Relaxed structures: GaAl3As4

In GaAl3As4, one Al atom in 18 (site 4 of 6) was replaced by Sn or Pb. All runs used one cell of 48 atoms, in which the atoms and the lattice relaxed.

Sn substituting for Al (site 4 of 6) in GaAl3As4 (R3m), 1 in 18, spin-polarized, relaxed in r2SCAN:
48
Lattice="-6.0512 3.4943 0.0016 0.0005 -6.9877 0.0016 2.0065 1.1584 26.2636" pbc="T T T"
Ga -2.017 -3.494 0.02
Ga -4.035 0 0.034
Ga -0.001 0 0.018
As -0.002 -4.66 0.827
As -2.016 -1.166 0.827
As -4.035 2.332 0.827
Ga -0.002 -4.66 3.28
Ga -2.017 -1.166 3.28
Ga -4.036 2.331 3.28
As -4.035 -2.328 4.095
As 0 -2.33 4.094
As -2.019 1.164 4.091
Al -2.017 1.165 6.546
Al -4.034 -2.329 6.552
Al 0 -2.329 6.551
As -2.017 -3.495 7.36
As -4.033 0.001 7.36
As -0.002 0.001 7.358
Al -2.02 -3.499 9.818
Al -4.034 0.001 9.817
Al -0.006 0 9.816
As 0.003 -4.657 10.629
As -2.02 -1.172 10.63
As -4.042 2.33 10.63
Al 0.02 -4.647 13.084
Al -2.016 -1.188 13.084
Al -4.054 2.342 13.084
As -2.016 1.165 13.809
As -4.034 -2.328 13.926
As 0.001 -2.329 13.925
Al -4.042 -2.333 16.381
Al -0.007 -2.334 16.379
Sn -2.028 1.158 16.476
As -2.024 -3.3 17.302
As -4.218 -0.106 17.308
As 0.164 -0.103 17.3
Al -2.028 -3.473 19.76
Al -4.07 -0.02 19.764
Al 0.012 -0.02 19.758
As -0.029 -4.675 20.558
As -2.028 -1.152 20.557
As -4.029 2.313 20.557
Al -0.02 -4.67 23.028
Al -2.03 -1.164 23.027
Al -4.04 2.318 23.027
As -4.047 -2.336 23.819
As -0.013 -2.337 23.817
As -2.03 1.157 23.838

Sn substituting for Al (site 4 of 6) in GaAl3As4 (R3m), 1 in 18, spin-polarized, relaxed in PBEsol:
48
Lattice="-6.0447 3.4918 0.0014 0.0017 -6.9808 0.0014 2.0052 1.1577 26.2439" pbc="T T T"
Ga -2.013 -3.49 0.027
Ga -4.029 0.001 0.042
Ga 0 0 0.026
As 0 -4.655 0.826
As -2.012 -1.164 0.826
As -4.03 2.33 0.826
Ga -0.001 -4.655 3.276
Ga -2.014 -1.165 3.276
Ga -4.031 2.329 3.276
As -4.03 -2.326 4.087
As 0 -2.328 4.086
As -2.017 1.163 4.083
Al -4.028 -2.326 6.543
Al 0.001 -2.327 6.541
Al -2.015 1.164 6.537
As -0.001 0.001 7.35
As -2.014 -3.491 7.351
As -4.028 0.002 7.351
Al -2.019 -3.496 9.806
Al -4.031 0 9.805
Al -0.008 -0.001 9.805
As 0.001 -4.654 10.618
As -2.02 -1.171 10.619
As -4.039 2.327 10.619
Al 0.026 -4.639 13.068
Al -2.011 -1.189 13.069
Al -4.051 2.343 13.069
As -2.012 1.166 13.793
As -4.027 -2.324 13.913
As 0.003 -2.326 13.912
Al -4.036 -2.327 16.362
Al -0.004 -2.332 16.36
Sn -2.023 1.159 16.444
As -2.021 -3.316 17.291
As -4.191 -0.093 17.3
As 0.147 -0.093 17.29
Al -2.024 -3.474 19.754
Al -4.057 -0.015 19.76
Al 0.009 -0.016 19.752
As -0.024 -4.668 20.546
As -2.024 -1.153 20.547
As -4.026 2.315 20.547
Al -0.018 -4.665 23.018
Al -2.027 -1.163 23.018
Al -4.036 2.317 23.018
As -4.042 -2.333 23.808
As -0.012 -2.335 23.806
As -2.028 1.156 23.826

Sn substituting for Al (site 4 of 6) in GaAl3As4 (R3m), 1 in 18, spin-polarized, relaxed in r2SCAN+rVV10:
48
Lattice="-6.034 3.4842 0.0016 0.0004 -6.9677 0.0016 2.001 1.1552 26.187" pbc="T T T"
Ga -2.012 -3.484 0.021
Ga -4.023 0 0.035
Ga -0.001 0 0.019
As -0.002 -4.646 0.824
As -2.01 -1.163 0.824
As -4.023 2.325 0.824
Ga -0.002 -4.647 3.269
Ga -2.011 -1.163 3.269
Ga -4.024 2.324 3.269
As -4.023 -2.322 4.08
As 0 -2.324 4.078
As -2.013 1.16 4.075
Al -4.023 -2.322 6.531
Al 0 -2.323 6.529
Al -2.012 1.161 6.525
As -2.011 -3.485 7.336
As -4.022 0.001 7.336
As -0.002 0.001 7.335
Al -2.014 -3.489 9.788
Al -4.023 0 9.788
Al -0.006 0 9.787
As 0.002 -4.644 10.598
As -2.015 -1.168 10.599
As -4.03 2.323 10.599
Al 0.02 -4.634 13.046
Al -2.011 -1.184 13.047
Al -4.042 2.335 13.047
As -2.01 1.162 13.775
As -4.022 -2.322 13.885
As 0.001 -2.323 13.883
Al -4.03 -2.326 16.33
Al -0.007 -2.327 16.328
Sn -2.022 1.155 16.432
As -2.018 -3.292 17.252
As -4.203 -0.104 17.258
As 0.163 -0.102 17.25
Al -2.022 -3.464 19.704
Al -4.057 -0.019 19.707
Al 0.011 -0.019 19.702
As -0.028 -4.662 20.499
As -2.022 -1.149 20.498
As -4.017 2.307 20.498
Al -0.02 -4.657 22.962
Al -2.024 -1.161 22.962
Al -4.029 2.312 22.962
As -0.013 -2.33 23.75
As -4.035 -2.33 23.751
As -2.024 1.154 23.771

Pb substituting for Al (site 4 of 6) in GaAl3As4 (R3m), 1 in 18, spin-polarized, relaxed in r2SCAN:
48
Lattice="-6.0549 3.4959 -0.0001 0.0001 -6.9916 -0.0001 2.019 1.1656 26.3616" pbc="T T T"
Ga -2.018 -3.496 0.023
Ga -4.036 0 0.044
Ga 0 0 0.023
As -0.002 -4.662 0.837
As -2.015 -1.167 0.837
As -4.037 2.334 0.837
Ga -0.001 -4.662 3.289
Ga -2.016 -1.168 3.289
Ga -4.038 2.334 3.289
As -4.036 -2.329 4.105
As 0.001 -2.331 4.105
As -2.02 1.165 4.097
Al -4.036 -2.33 6.565
Al 0.001 -2.331 6.565
Al -2.018 1.165 6.553
As -2.018 -3.5 7.367
As -4.032 0.003 7.368
As -0.004 0.003 7.367
Al -2.018 -3.505 9.828
Al -4.028 0.005 9.829
Al -0.008 0.005 9.828
As 0.015 -4.652 10.639
As -2.018 -1.182 10.639
As -4.051 2.339 10.639
Al 0.025 -4.647 13.1
Al -2.018 -1.194 13.1
Al -4.061 2.345 13.1
As -2.018 1.166 13.743
As -4.036 -2.33 13.975
As 0.001 -2.33 13.975
Al -4.036 -2.33 16.452
Al 0.001 -2.33 16.452
Pb -2.018 1.165 16.518
As -2.018 -3.216 17.414
As -4.278 -0.14 17.414
As 0.242 -0.139 17.414
Al -2.018 -3.455 19.855
Al -4.071 -0.02 19.855
Al 0.035 -0.02 19.855
As -0.024 -4.675 20.664
As -2.018 -1.136 20.665
As -4.011 2.316 20.665
Al -0.01 -4.667 23.13
Al -2.018 -1.153 23.13
Al -4.026 2.325 23.13
As -4.036 -2.33 23.92
As 0 -2.331 23.921
As -2.018 1.166 23.952

Pb substituting for Al (site 4 of 6) in GaAl3As4 (R3m), 1 in 18, spin-polarized, relaxed in PBEsol:
48
Lattice="-6.0488 3.492 -0.0002 -0.0002 -6.9844 -0.0002 2.0175 1.1648 26.3364" pbc="T T T"
Ga -2.016 -3.493 0.025
Ga 0 0 0.026
Ga -4.032 0 0.05
As -0.003 -4.658 0.838
As -2.013 -1.167 0.837
As -4.033 2.332 0.837
Ga -0.001 -4.657 3.287
Ga -2.014 -1.167 3.287
Ga -4.034 2.332 3.287
As -4.033 -2.326 4.098
As 0.001 -2.329 4.099
As -2.018 1.163 4.089
Al -2.016 1.164 6.543
Al -4.032 -2.327 6.557
Al 0.001 -2.328 6.557
As -2.016 -3.497 7.359
As -4.028 0.003 7.36
As -0.004 0.003 7.359
Al -2.016 -3.502 9.818
Al -4.023 0.005 9.819
Al -0.008 0.005 9.818
As 0.014 -4.648 10.629
As -2.016 -1.18 10.629
As -4.046 2.337 10.629
Al 0.025 -4.642 13.087
Al -2.015 -1.191 13.087
Al -4.055 2.343 13.087
As -2.015 1.165 13.746
As -4.031 -2.327 13.956
As 0.002 -2.327 13.956
Al -4.031 -2.328 16.426
Al 0.001 -2.327 16.426
Pb -2.018 1.163 16.509
As -2.015 -3.218 17.394
As -4.272 -0.138 17.396
As 0.238 -0.136 17.394
Al -2.015 -3.452 19.836
Al -4.066 -0.019 19.837
Al 0.035 -0.019 19.836
As -0.025 -4.671 20.644
As -2.015 -1.134 20.645
As -4.006 2.314 20.645
Al -0.011 -4.663 23.11
Al -2.016 -1.151 23.11
Al -4.02 2.322 23.11
As -4.032 -2.328 23.9
As 0.001 -2.328 23.901
As -2.016 1.164 23.936

Pb substituting for Al (site 4 of 6) in GaAl3As4 (R3m), 1 in 18, spin-polarized, relaxed in r2SCAN+rVV10:
48
Lattice="-6.0378 3.4861 -0.0001 0.0002 -6.972 -0.0001 2.0133 1.1624 26.2859" pbc="T T T"
Ga -2.012 -3.486 0.024
Ga -4.025 0 0.047
Ga 0 0 0.025
As -0.002 -4.649 0.835
As -2.009 -1.164 0.835
As -4.026 2.328 0.835
Ga -0.001 -4.649 3.278
Ga -2.01 -1.165 3.278
Ga -4.026 2.328 3.278
As -4.025 -2.322 4.09
As 0.002 -2.325 4.09
As -2.014 1.161 4.081
Al -4.025 -2.323 6.543
Al 0.001 -2.324 6.543
Al -2.013 1.162 6.531
As -2.012 -3.491 7.344
As -4.021 0.003 7.345
As -0.004 0.003 7.344
Al -2.012 -3.496 9.799
Al -4.017 0.005 9.799
Al -0.008 0.005 9.799
As 0.015 -4.639 10.608
As -2.012 -1.179 10.608
As -4.04 2.333 10.608
Al 0.024 -4.634 13.063
Al -2.012 -1.189 13.063
Al -4.049 2.338 13.063
As -2.012 1.162 13.712
As -4.025 -2.324 13.933
As 0 -2.324 13.933
Al -4.025 -2.323 16.4
Al 0.001 -2.324 16.4
Pb -2.012 1.162 16.478
As -2.012 -3.205 17.364
As -4.268 -0.14 17.365
As 0.244 -0.14 17.364
Al -2.012 -3.446 19.798
Al -4.059 -0.019 19.799
Al 0.035 -0.02 19.798
As -0.025 -4.662 20.606
As -2.012 -1.132 20.607
As -3.999 2.31 20.607
Al -0.01 -4.654 23.066
Al -2.012 -1.149 23.066
Al -4.014 2.318 23.066
As -4.025 -2.323 23.854
As 0.001 -2.324 23.854
As -2.012 1.162 23.888
